Relaxed structures: Mg3HgS4

In Mg3HgS4, one S atom in 16 (next to 2 Hg and 4 Mg) was replaced by N, P or As. All runs used one cell of 32 atoms, in which the atoms and the lattice relaxed.

N substituting for S (next to 2 Hg and 4 Mg) in Mg3HgS4 (Cmmm), 1 in 16, relaxed in r2SCAN:
32
Lattice="-0.192 0 7.4625 7.2221 0 3.5418 0.096 10.8571 -3.7313" pbc="T T T"
Mg 1.84 8.19 -1.914
S 3.646 8.34 -0.114
S 1.734 0 1.525
S 5.507 5.63 1.545
Mg 5.427 8.179 1.734
Mg 1.744 2.667 1.817
Mg 1.799 8.205 1.818
S 1.733 5.428 1.992
Mg 3.725 0 3.454
S 7.209 2.817 3.494
Mg 7.196 5.416 3.52
S 3.55 2.517 3.618
Hg 3.609 5.454 3.614
S 7.208 7.995 3.57
Hg -0.065 0 3.7
S 3.574 8.303 3.682
S 1.758 0 5.327
S 5.411 5.226 5.277
Mg 1.703 2.652 5.549
Mg 5.331 2.677 5.465
Mg 5.335 8.705 5.508
S 5.272 0 5.658
S 1.637 5.429 5.724
S 7.113 8.039 7.226
S 7.112 2.861 7.301
Hg 3.513 5.403 7.345
Mg 7.1 5.441 7.251
S 3.478 2.554 7.413
Mg 3.725 0 7.668
Mg 5.239 2.151 9.239
N 5.066 0 9.394
Hg 6.885 0 10.742

N substituting for S (next to 2 Hg and 4 Mg) in Mg3HgS4 (Cmmm), 1 in 16, relaxed in PBEsol:
32
Lattice="-0.1462 0 7.4371 7.2052 0 3.5737 0.0731 10.6954 -3.7186" pbc="T T T"
Mg 1.82 8.058 -1.9
S 3.627 8.173 -0.095
S 1.712 0 1.531
S 5.471 5.493 1.616
Mg 1.747 2.637 1.819
Mg 5.411 8.047 1.755
Mg 1.803 8.072 1.828
S 1.737 5.348 1.964
Mg 3.725 0 3.454
S 7.19 2.782 3.543
S 3.554 2.522 3.623
Mg 7.178 5.335 3.562
Hg 3.605 5.36 3.625
S 7.187 7.894 3.609
Hg -0.044 0 3.69
S 3.573 8.153 3.688
S 1.798 0 5.316
S 5.398 5.202 5.334
Mg 1.73 2.623 5.546
Mg 5.338 2.648 5.474
Mg 5.36 8.541 5.505
S 5.276 0 5.659
S 1.664 5.347 5.682
S 7.114 2.801 7.327
Hg 3.532 5.335 7.344
Mg 7.105 5.36 7.28
S 7.117 7.913 7.262
S 3.5 2.542 7.407
Mg 3.761 0 7.674
Mg 5.287 2.154 9.223
N 5.11 0 9.379
Hg 6.907 0 10.745

P substituting for S (next to 2 Hg and 4 Mg) in Mg3HgS4 (Cmmm), 1 in 16, spin-polarized, relaxed in r2SCAN:
{"group": "Fmm2", "cell": {"a": 7.468, "b": 21.626, "c": 14.891}, "sites": [["Hg", "8b", 0.25, 0.25, 0.0006], ["Hg", "8d", 0.2458, 0, 0.2468], ["Mg", "8b", 0.25, 0.25, 0.2507], ["Mg", "8c", 0, 0.1251, 0.1264], ["Mg", "8c", 0, 0.1258, 0.375], ["Mg", "8c", 0, 0.126, 0.6255], ["Mg", "8c", 0, 0.1274, 0.8745], ["Mg", "8d", 0.25, 0, 0.9966], ["P", "4a", 0, 0, 0.1325], ["S", "4a", 0, 0, 0.3807], ["S", "4a", 0, 0, 0.6194], ["S", "4a", 0, 0, 0.8694], ["S", "8c", 0, 0.2491, 0.3734], ["S", "8c", 0, 0.25, 0.6278], ["S", "16e", 0.2479, 0.133, 0.7512], ["S", "16e", 0.2491, 0.1185, 0.9997]]}

P substituting for S (next to 2 Hg and 4 Mg) in Mg3HgS4 (Cmmm), 1 in 16, spin-polarized, relaxed in PBEsol:
{"group": "Fmm2", "cell": {"a": 7.446, "b": 21.467, "c": 14.777}, "sites": [["Hg", "8b", 0.25, 0.25, 0.4994], ["Hg", "8d", 0.247, 0, 0.2526], ["Mg", "8b", 0.25, 0.25, 0.2494], ["Mg", "8c", 0, 0.1253, 0.1249], ["Mg", "8c", 0, 0.1255, 0.875], ["Mg", "8c", 0, 0.1255, 0.3736], ["Mg", "8c", 0, 0.1278, 0.6254], ["Mg", "8d", 0.2487, 0, 0.5024], ["P", "4a", 0, 0, 0.3656], ["S", "4a", 0, 0, 0.1189], ["S", "4a", 0, 0, 0.6323], ["S", "4a", 0, 0, 0.8822], ["S", "8c", 0, 0.2487, 0.126], ["S", "8c", 0, 0.2495, 0.8729], ["S", "16e", 0.2479, 0.1327, 0.749], ["S", "16e", 0.2483, 0.1187, 0.5004]]}

As substituting for S (next to 2 Hg and 4 Mg) in Mg3HgS4 (Cmmm), 1 in 16, spin-polarized, relaxed in r2SCAN:
{"group": "Fmm2", "cell": {"a": 7.489, "b": 21.648, "c": 14.952}, "sites": [["As", "4a", 0, 0, 0.1315], ["Hg", "8b", 0.25, 0.25, 0.0003], ["Hg", "8d", 0.249, 0, 0.7493], ["Mg", "8b", 0.25, 0.25, 0.2509], ["Mg", "8c", 0, 0.1258, 0.6253], ["Mg", "8c", 0, 0.1261, 0.3746], ["Mg", "8c", 0, 0.1274, 0.1262], ["Mg", "8c", 0, 0.128, 0.8748], ["Mg", "8d", 0.2445, 0, 0.495], ["S", "4a", 0, 0, 0.3803], ["S", "4a", 0, 0, 0.619], ["S", "4a", 0, 0, 0.8718], ["S", "8c", 0, 0.249, 0.3733], ["S", "8c", 0, 0.2497, 0.6278], ["S", "16e", 0.2474, 0.1331, 0.7512], ["S", "16e", 0.2498, 0.1189, 0.9993]]}

As substituting for S (next to 2 Hg and 4 Mg) in Mg3HgS4 (Cmmm), 1 in 16, spin-polarized, relaxed in PBEsol:
{"group": "Fmm2", "cell": {"a": 7.465, "b": 21.485, "c": 14.835}, "sites": [["As", "4a", 0, 0, 0.1331], ["Hg", "8b", 0.25, 0.25, 0.0003], ["Hg", "8d", 0.2473, 0, 0.7498], ["Mg", "8b", 0.25, 0.25, 0.2509], ["Mg", "8c", 0, 0.1253, 0.625], ["Mg", "8c", 0, 0.1257, 0.3746], ["Mg", "8c", 0, 0.1279, 0.1261], ["Mg", "8c", 0, 0.1282, 0.875], ["Mg", "8d", 0.2451, 0, 0.4955], ["S", "4a", 0, 0, 0.3799], ["S", "4a", 0, 0, 0.6176], ["S", "4a", 0, 0, 0.8711], ["S", "8c", 0, 0.2487, 0.3739], ["S", "8c", 0, 0.2493, 0.6272], ["S", "16e", 0.2473, 0.1328, 0.7511], ["S", "16e", 0.2492, 0.1191, 0.9993]]}
